Orthorhombic Al5N2PAs2 from first principles

Al5N2PAs2 was built from In5N2PAs2 (Imm2; itself made from InAs by substitution) by replacing In by Al.

r2SCAN: meta-GGA DFT (VASP), gave the structure
PBEsol: plane-wave DFT (VASP), relaxed for itself
PET-MAD-S 1.6: machine-learned potential, relaxed for itself

Computing times, on virtual CPUs of a shared Intel Xeon server
Method | k-points | One run
r2SCAN (VASP) | 9×9×9 | not given
r2SCAN (GPAW) | 9×9×9 | 38 min on 8 CPUs
PBEsol (VASP) | 9×9×9 | not given
SCAN+rVV10 (VASP) | 9×9×9 | not given
HSE06 (VASP) | 8×8×8 | not given
PET-MAD-S 1.6 | n/a | under 1 s on 1 CPU
One run is the wall time to compute the 10-atom cell from scratch, at fixed geometry with those k-points, plus any analysis of its bands, orbitals and charges, which differs between methods. HSE06 (VASP) takes its exact exchange from every second k-point along each axis.

The formation energy's elemental references include orthorhombic P. The density of states is a broadened average over interpolated bands, and can be 20% or more from the value at the Fermi level itself.

Property | r2SCAN | PBEsol | PET-MAD-S 1.6
Formation energy (eV/atom) | −0.778 | −0.639 | −0.737
Volume per atom (Å³) | 16.42 | 16.27 | 16.47
Bulk modulus (GPa) | n/a | n/a | 104
Density of states at E_F (states/eV per atom) | 0.02 | 0.05 | n/a

It has no band gap in r2SCAN.

At 0 K, PET-MAD-S 1.6 finds no imaginary vibration in a supercell of 80 atoms.

The crystal is orthorhombic, Imm2 (No. 44), with a = 3.585 Å, b = 18.589 Å, c = 4.929 Å. Its sites are N 4d (0, 0.2109, 0.988); P 2a (0, 0, 0.994); As 4d (0, 0.3847, 0.994); Al 2b (1/2, 0, 0.282), 4d (0, 0.1190, 0.809), 4d (0, 0.2810, 0.695).